Relaxed structures: Cu2HgSiS2Se2

Films of Cu2HgSiS2Se2 with (110) faces were cut to different thicknesses. Each has the bulk's composition, and bare surfaces. Indices refer to the conventional cell of the ordered crystal (Fmm2). The in-plane lattice was held at the bulk's, and all atoms relaxed.

The (110) surface of Cu2HgSiS2Se2 (Fmm2), 5.6 Å film, relaxed in r2SCAN:
16
Lattice="10.5743 0 0 0 5.615 0 0 0 18.2475" pbc="T T F"
S 7.825 4.362 5.934
Cu 8.968 0.234 6.933
Se 6.219 1.573 7.37
Si 8.001 3.097 7.547
S 9.855 2.043 7.611
Hg 4.417 3.121 8.276
Se 2.316 4.546 8.527
Cu 0.923 2.74 9.027
Cu 6.211 0.115 9.221
Se 7.603 3.924 9.72
Hg 9.704 5.348 9.971
S 4.567 0.812 10.637
Si 2.714 5.372 10.7
Se 0.932 1.282 10.878
Cu 3.681 2.62 11.315
S 2.538 4.108 12.313

The (110) surface of Cu2HgSiS2Se2 (Fmm2), 5.6 Å film, relaxed in PBEsol:
16
Lattice="10.5391 0 0 0 5.5594 0 0 0 18.2475" pbc="T T F"
S 7.768 4.359 5.996
Cu 8.881 0.214 7.128
Se 6.208 1.512 7.402
S 9.852 2.044 7.588
Si 7.965 3.062 7.592
Hg 4.464 3.098 8.402
Se 2.324 4.526 8.483
Cu 0.9 2.77 9.008
Cu 6.17 0.056 9.239
Se 7.593 3.86 9.764
Hg 9.733 5.288 9.846
S 4.583 0.782 10.66
Si 2.696 5.324 10.656
Se 0.939 1.315 10.846
Cu 3.612 2.613 11.119
S 2.498 4.027 12.251

The (110) surface of Cu2HgSiS2Se2 (Fmm2), 8.3 Å film, relaxed in r2SCAN:
24
Lattice="10.5743 0 0 0 5.615 0 0 0 21.0271" pbc="T T F"
S 9.04 4.202 6.459
Se 6.224 1.87 6.624
Si 7.951 2.986 7.705
Hg 4.106 3.605 7.682
Cu 10.059 5.375 8.037
Cu 5.603 0.311 8.239
S 9.486 1.77 8.821
Se 1.436 4.368 9.034
S 3.899 1.286 9.311
Se 6.72 4.164 9.294
Si 2.639 0.032 10.514
Hg 8.639 0.032 10.514
Cu 0.206 2.839 10.514
Cu 5.04 2.839 10.514
Se 6.72 1.514 11.733
S 3.899 4.392 11.716
Se 1.436 1.31 11.993
S 9.486 3.908 12.206
Cu 5.603 5.367 12.788
Cu 10.059 0.303 12.99
Hg 4.106 2.073 13.345
Si 7.951 2.692 13.322
Se 6.224 3.808 14.403
S 9.04 1.476 14.568

The (110) surface of Cu2HgSiS2Se2 (Fmm2), 8.3 Å film, relaxed in PBEsol:
24
Lattice="10.5391 0 0 0 5.5594 0 0 0 21.0271" pbc="T T F"
S 9.013 4.173 6.475
Se 6.138 1.91 6.683
Si 7.913 2.979 7.742
Hg 4.093 3.609 7.819
Cu 10.025 5.306 8.062
Cu 5.592 0.326 8.285
S 9.49 1.758 8.815
Se 1.43 4.296 9.027
S 3.879 1.286 9.306
Se 6.717 4.155 9.354
Si 2.612 0.031 10.514
Hg 8.699 0.031 10.514
Cu 0.163 2.811 10.514
Cu 5.036 2.811 10.514
Se 6.717 1.467 11.673
S 3.879 4.336 11.721
Se 1.43 1.326 12
S 9.49 3.863 12.212
Cu 5.592 5.296 12.742
Cu 10.025 0.316 12.965
Hg 4.093 2.013 13.208
Si 7.913 2.643 13.286
Se 6.138 3.712 14.344
S 9.013 1.449 14.552

The (110) surface of Cu2HgSiS2Se2 (Fmm2), 11.1 Å film, relaxed in r2SCAN:
32
Lattice="10.5743 0 0 0 5.615 0 0 0 23.8067" pbc="T T F"
S 9.1 4.16 6.471
Se 6.2 1.886 6.571
Si 7.958 2.965 7.682
Hg 4.102 3.494 7.661
Cu 10.108 5.351 8.045
Cu 5.703 0.283 8.184
S 9.368 1.698 8.853
Se 1.622 4.394 8.923
Se 6.678 4.097 9.28
S 4.092 1.27 9.402
Cu 0.121 3 10.236
Si 2.812 5.604 10.501
Hg 8.135 0.314 10.595
Cu 5.133 2.821 10.676
Se 1.248 1.272 11.573
S 4.095 4.465 11.844
S 9.382 4.036 11.962
Se 6.535 1.614 12.234
Cu 10.42 0.065 13.131
Hg 2.848 2.572 13.212
Si 8.099 2.897 13.306
Cu 5.408 5.502 13.571
S 9.38 1.616 14.404
Se 1.391 4.405 14.527
Se 6.909 4.107 14.884
S 4.081 1.189 14.953
Cu 0.416 2.603 15.622
Cu 4.821 3.151 15.761
Hg 9.389 5.007 16.146
Si 2.67 5.536 16.125
Se 0.913 1 17.236
S 3.812 4.341 17.335

The (110) surface of Cu2HgSiS2Se2 (Fmm2), 11.1 Å film, relaxed in PBEsol:
32
Lattice="10.5391 0 0 0 5.5594 0 0 0 23.8067" pbc="T T F"
S 9.083 4.123 6.518
Se 6.157 1.869 6.63
Si 7.93 2.929 7.733
Hg 4.116 3.492 7.764
Cu 10.057 5.269 8.117
Cu 5.666 0.271 8.232
S 9.365 1.674 8.898
Se 1.609 4.342 8.939
Se 6.656 4.058 9.338
S 4.063 1.265 9.406
Cu 0.115 2.985 10.255
Si 2.786 5.547 10.528
Hg 8.14 0.306 10.617
Cu 5.108 2.781 10.679
Se 1.224 1.286 11.593
S 9.381 4.002 11.948
S 4.111 4.415 11.859
Se 6.494 1.572 12.213
Cu 10.377 0.077 13.127
Hg 2.871 2.551 13.19
Si 8.055 2.871 13.279
Cu 5.385 5.432 13.552
S 9.333 1.593 14.401
Se 1.386 4.359 14.469
S 4.095 1.184 14.908
Se 6.878 4.075 14.868
Cu 0.397 2.587 15.574
Cu 4.787 3.148 15.69
Hg 9.386 4.925 16.043
Si 2.661 5.488 16.074
Se 0.888 0.989 17.177
S 3.814 4.294 17.289

The (110) surface of Cu2HgSiS2Se2 (Fmm2), 13.9 Å film, relaxed in r2SCAN:
40
Lattice="10.5743 0 0 0 5.615 0 0 0 26.5863" pbc="T T F"
S 9.061 4.172 6.443
Se 6.189 1.874 6.576
Si 7.951 2.956 7.666
Hg 4.104 3.503 7.675
Cu 10.07 5.353 8.019
Cu 5.69 0.278 8.189
S 9.414 1.723 8.814
Se 1.603 4.414 8.901
Se 6.693 4.098 9.273
S 4.104 1.275 9.436
Cu 0.172 2.988 10.237
Si 2.782 0.003 10.488
Hg 8.304 0.191 10.534
Cu 5.189 2.821 10.689
Se 1.227 1.245 11.626
S 4.006 4.407 11.804
S 9.539 4.013 12.031
Se 6.713 1.566 12.126
Cu 5.202 0.047 13.293
Cu 10.497 0.047 13.293
Hg 2.52 2.855 13.293
Si 8.204 2.855 13.293
Se 6.713 4.144 14.461
S 9.539 1.697 14.556
S 4.006 1.302 14.782
Se 1.227 4.465 14.961
Cu 5.189 2.889 15.897
Si 2.782 0.092 16.098
Hg 8.304 5.519 16.052
Cu 0.172 2.722 16.35
S 4.104 4.435 17.15
Se 6.693 1.612 17.314
Se 1.603 1.296 17.686
S 9.414 3.986 17.773
Cu 5.69 5.431 18.397
Cu 10.07 0.356 18.567
Hg 4.104 2.207 18.911
Si 7.951 2.754 18.92
Se 6.189 3.836 20.01
S 9.061 1.538 20.143

The (110) surface of Cu2HgSiS2Se2 (Fmm2), 13.9 Å film, relaxed in PBEsol:
40
Lattice="10.5391 0 0 0 5.5594 0 0 0 26.5863" pbc="T T F"
S 9.045 4.14 6.503
Se 6.138 1.865 6.643
Si 7.922 2.923 7.726
Hg 4.107 3.488 7.793
Cu 10.022 5.276 8.105
Cu 5.659 0.269 8.247
S 9.41 1.705 8.867
Se 1.592 4.362 8.927
Se 6.672 4.063 9.34
S 4.087 1.27 9.463
Cu 0.166 2.97 10.269
Si 2.76 5.558 10.528
Hg 8.305 0.191 10.561
Cu 5.168 2.789 10.709
Se 1.199 1.251 11.655
S 4.013 4.352 11.835
S 9.522 3.98 12.027
Se 6.676 1.537 12.121
Cu 5.193 0.047 13.293
Cu 10.451 0.047 13.293
Hg 2.534 2.827 13.293
Si 8.168 2.827 13.293
Se 6.676 4.117 14.465
S 9.522 1.673 14.559
S 4.013 1.301 14.751
Se 1.199 4.403 14.932
Cu 5.168 2.864 15.878
Hg 8.305 5.462 16.026
Si 2.76 0.095 16.058
Cu 0.166 2.683 16.318
S 4.087 4.384 17.124
Se 6.672 1.59 17.247
Se 1.592 1.291 17.659
S 9.41 3.949 17.719
Cu 5.659 5.384 18.339
Cu 10.022 0.378 18.482
Hg 4.107 2.166 18.794
Si 7.922 2.73 18.86
Se 6.138 3.788 19.944
S 9.045 1.514 20.083
